Relaxed structures: In6PAs5

One point defect at a time was put into In6PAs5: As vacancy (site 5 of 5); In vacancy (site 3 of 6); In vacancy (site 5 of 6). The perfect cell has 36 atoms. Its lattice was held, and the atoms relaxed.

In6PAs5 (Cm), relaxed in r2SCAN:
{"group": "Cm", "cell": {"a": 18.691, "b": 4.299, "c": 8.599, "beta": 103.3}, "sites": [["As", "2a", 0.0002, 0, 0], ["As", "2a", 0.1652, 0.5, 0.3345], ["As", "2a", 0.1663, 0.5, 0.8313], ["As", "2a", 0.3336, 0, 0.1692], ["As", "2a", 0.3349, 0, 0.6651], ["In", "2a", 0.0812, 0, 0.296], ["In", "2a", 0.0818, 0, 0.7855], ["In", "2a", 0.2491, 0.5, 0.1258], ["In", "2a", 0.2509, 0.5, 0.6241], ["In", "2a", 0.4164, 0, 0.9588], ["In", "2a", 0.4205, 0, 0.4598], ["P", "2a", 0.4998, 0.5, 0.5]]}

In6PAs5 (Cm), relaxed in PBEsol:
{"group": "Cm", "cell": {"a": 18.607, "b": 4.285, "c": 8.574, "beta": 103.33}, "sites": [["As", "2a", 0.165, 0.5, 0.335], ["As", "2a", 0.1663, 0.5, 0.8306], ["As", "2a", 0.3336, 0, 0.1688], ["As", "2a", 0.3348, 0, 0.6655], ["As", "2a", 0.4996, 0.5, 0], ["In", "2a", 0.0793, 0.5, 0.5401], ["In", "2a", 0.0837, 0.5, 0.0411], ["In", "2a", 0.249, 0, 0.3759], ["In", "2a", 0.251, 0, 0.8742], ["In", "2a", 0.4183, 0.5, 0.2149], ["In", "2a", 0.4189, 0.5, 0.7037], ["P", "2a", 0.0002, 0, 0.5]]}

A neutral As vacancy (site 5 of 5) in In6PAs5 (Cm), 36-atom cell, relaxed in r2SCAN:
35
Lattice="-1.973 4.2989 8.37 -7.3726 2.1494 -8.3639 -9.3456 -6.4483 0.0062" pbc="T T T"
As -10.824 -0.014 -6.917
As -14.258 -2.157 -5.53
In -12.755 -4.334 -5.124
In -12.803 0.036 -5.129
In -16.489 -2.146 -4.183
P -8.384 -2.144 -4.185
P -8.403 2.091 -4.169
In -6.902 -0.03 -3.914
As -11.899 -4.261 -2.642
As -11.917 -0.029 -2.647
In -10.332 -2.139 -2.465
In -10.318 2.107 -2.379
As -5.905 -0.011 -1.447
In -4.695 2.323 -0.955
In -14.058 -0.186 -0.931
As -9.384 -2.14 0.023
As -9.163 2.285 -0.012
In -7.218 4.297 0.021
As -9.165 6.31 0.006
In -7.904 -4.294 0.343
In -7.879 0.002 0.314
As -12.792 0.051 1.431
As -3.413 2.113 1.399
In -1.877 -0.061 1.72
In -11.2 2.188 1.743
In -11.354 -2.13 1.798
As -6.852 4.288 2.704
As -6.916 0.015 2.791
In -5.382 2.143 3.174
P -10.395 -2.094 4.227
In -8.91 0.033 4.532
As -4.386 2.143 5.609
In -12.303 -2.115 6.01
As -7.892 0.01 6.98
In -6.369 2.152 7.341

A neutral As vacancy (site 5 of 5) in In6PAs5 (Cm), 36-atom cell, relaxed in PBEsol:
35
Lattice="-1.968 4.2846 8.3449 -7.3354 2.1423 -8.3344 -9.3033 -6.427 0.0105" pbc="T T T"
As -10.781 -0.015 -6.887
As -14.192 -2.155 -5.503
In -12.703 -4.326 -5.102
In -12.752 0.034 -5.103
P -8.336 -2.144 -4.17
In -16.411 -2.141 -4.139
P -8.374 2.082 -4.148
In -6.877 -0.025 -3.903
As -11.841 -4.246 -2.63
As -11.858 -0.034 -2.632
In -10.274 -2.135 -2.46
In -10.274 2.104 -2.361
As -5.87 0.015 -1.447
In -4.657 2.347 -0.96
In -13.967 -0.202 -0.917
As -9.339 -2.132 0.023
As -9.116 2.291 -0.004
In -7.191 4.295 0.008
As -9.126 6.282 0.016
In -7.843 0.007 0.308
In -7.873 -4.284 0.352
As -12.73 0.045 1.442
As -3.4 2.107 1.389
In -1.871 -0.063 1.72
In -11.147 2.187 1.743
In -11.294 -2.131 1.805
As -6.838 4.273 2.683
As -6.89 0.015 2.779
In -5.367 2.139 3.159
P -10.355 -2.087 4.227
In -8.871 0.022 4.523
As -4.376 2.137 5.587
In -12.251 -2.11 6.001
As -7.857 -0.011 6.967
In -6.347 2.145 7.32

A neutral In vacancy (site 3 of 6) in In6PAs5 (Cm), 36-atom cell, relaxed in r2SCAN:
35
Lattice="-1.973 4.2989 8.37 -7.3726 2.1494 -8.3639 -9.3456 -6.4483 0.0062" pbc="T T T"
As -10.804 0.01 -6.959
As -14.405 -2.143 -5.868
In -12.858 -4.218 -5.265
In -12.853 -0.087 -5.244
P -8.357 -2.158 -4.165
P -8.348 2.159 -4.195
In -16.23 -2.137 -3.92
In -6.953 -0.001 -3.838
As -11.778 -4.286 -2.817
As -11.794 -0.029 -2.782
In -10.293 2.139 -2.493
In -10.24 -2.17 -2.38
As -15.246 -2.141 -1.434
As -5.909 -0.003 -1.39
In -13.828 0.078 -1.049
In -4.4 2.155 -1.045
As -9.175 -6.209 0.038
As -9.348 2.141 0
As -9.18 -2.367 0.058
In -7.91 4.369 0.308
In -7.901 -0.077 0.377
As -12.779 -0.019 1.398
As -3.418 2.152 1.417
In -1.862 0.01 1.734
In -11.211 -2.157 1.763
In -11.303 2.141 1.81
As -6.919 4.315 2.781
As -6.907 -0.004 2.851
In -5.415 2.165 3.159
P -10.334 -2.152 4.195
In -8.91 -0.009 4.632
As -4.422 2.157 5.615
In -12.213 -2.134 5.983
As -8.114 -0.005 7.166
In -6.465 2.069 7.337

A neutral In vacancy (site 3 of 6) in In6PAs5 (Cm), 36-atom cell, relaxed in PBEsol:
35
Lattice="-1.968 4.2846 8.3449 -7.3354 2.1423 -8.3344 -9.3033 -6.427 0.0105" pbc="T T T"
As -10.749 0.016 -6.934
As -14.373 -2.136 -5.944
In -12.808 -4.182 -5.255
In -12.803 -0.108 -5.229
P -8.305 2.156 -4.184
P -8.32 -2.153 -4.139
In -16.14 -2.126 -3.925
In -6.923 0 -3.821
As -11.724 -4.265 -2.81
As -11.75 -0.038 -2.767
In -10.25 2.129 -2.491
In -10.182 -2.158 -2.336
As -15.179 -2.127 -1.435
As -5.888 -0.007 -1.374
In -13.783 0.104 -1.04
In -4.379 2.151 -1.038
As -9.304 2.126 0.001
As -9.077 -6.106 0.05
As -9.072 -2.461 0.079
In -7.892 4.372 0.296
In -7.885 -0.106 0.39
As -12.717 -0.028 1.395
As -3.393 2.148 1.415
In -1.83 0.012 1.714
In -11.13 -2.149 1.752
In -11.254 2.134 1.815
As -6.891 4.306 2.766
As -6.881 -0.008 2.858
In -5.39 2.16 3.153
P -10.285 -2.142 4.189
In -8.869 -0.008 4.652
As -4.406 2.157 5.611
In -12.151 -2.121 5.983
As -8.163 -0.004 7.223
In -6.458 2.04 7.318

A neutral In vacancy (site 5 of 6) in In6PAs5 (Cm), 36-atom cell, relaxed in r2SCAN:
35
Lattice="-1.973 4.2989 8.37 -7.3726 2.1494 -8.3639 -9.3456 -6.4483 0.0062" pbc="T T T"
As -10.811 0.018 -6.973
As -14.295 -2.164 -5.541
In -12.806 -0.001 -5.213
In -12.783 -4.313 -5.097
P -8.378 -2.151 -4.154
P -8.356 2.159 -4.189
In -16.28 -2.153 -3.753
In -6.931 0.003 -3.765
As -11.779 -0.007 -2.769
As -12.006 -4.3 -2.566
In -10.351 -2.232 -2.466
In -10.275 2.154 -2.465
As -15.101 -2.366 -1.38
As -5.753 0.232 -1.396
In -4.45 -2.068 -1.085
In -13.794 -0.088 -1.021
As -9.343 -2.141 -0.001
As -9.333 2.153 0.014
As -9.346 6.432 -0.008
In -7.78 0.007 0.282
In -7.778 4.292 0.3
In -7.865 -4.307 0.35
As -3.52 2.149 1.117
As -12.786 -0.014 1.457
In -11.341 -2.237 1.791
In -1.997 0.08 1.78
In -11.296 2.155 1.809
As -6.906 0.02 2.787
As -6.923 4.294 2.809
In -5.342 2.165 3.054
P -10.345 -2.16 4.2
In -8.934 -0.003 4.51
As -4.398 2.164 5.547
In -12.318 -2.066 5.89
As -7.865 -0.006 6.952

A neutral In vacancy (site 5 of 6) in In6PAs5 (Cm), 36-atom cell, relaxed in PBEsol:
35
Lattice="-1.968 4.2846 8.3449 -7.3354 2.1423 -8.3344 -9.3033 -6.427 0.0105" pbc="T T T"
As -10.76 0.023 -6.955
As -14.234 -2.16 -5.508
In -12.746 -0.002 -5.191
In -12.718 -4.301 -5.043
P -8.314 2.157 -4.174
P -8.339 -2.138 -4.127
In -16.2 -2.141 -3.699
In -6.893 0.006 -3.731
As -11.731 -0.011 -2.743
As -12.023 -4.285 -2.479
In -10.319 -2.247 -2.458
In -10.225 2.149 -2.453
As -14.965 -2.456 -1.357
As -5.667 0.312 -1.385
In -4.448 -2.042 -1.094
In -13.755 -0.116 -1.003
As -9.303 -2.127 0.002
As -9.281 2.15 0.021
As -9.306 6.403 -0.008
In -7.719 0.007 0.257
In -7.712 4.283 0.28
In -7.833 -4.294 0.351
As -3.53 2.141 1.029
As -12.735 -0.017 1.472
In -11.299 -2.247 1.79
In -1.995 0.098 1.774
In -11.243 2.149 1.813
As -6.876 0.024 2.773
As -6.895 4.282 2.802
In -5.303 2.163 3.022
P -10.309 -2.158 4.194
In -8.903 -0.006 4.495
As -4.384 2.161 5.521
In -12.281 -2.037 5.871
As -7.829 -0.01 6.932
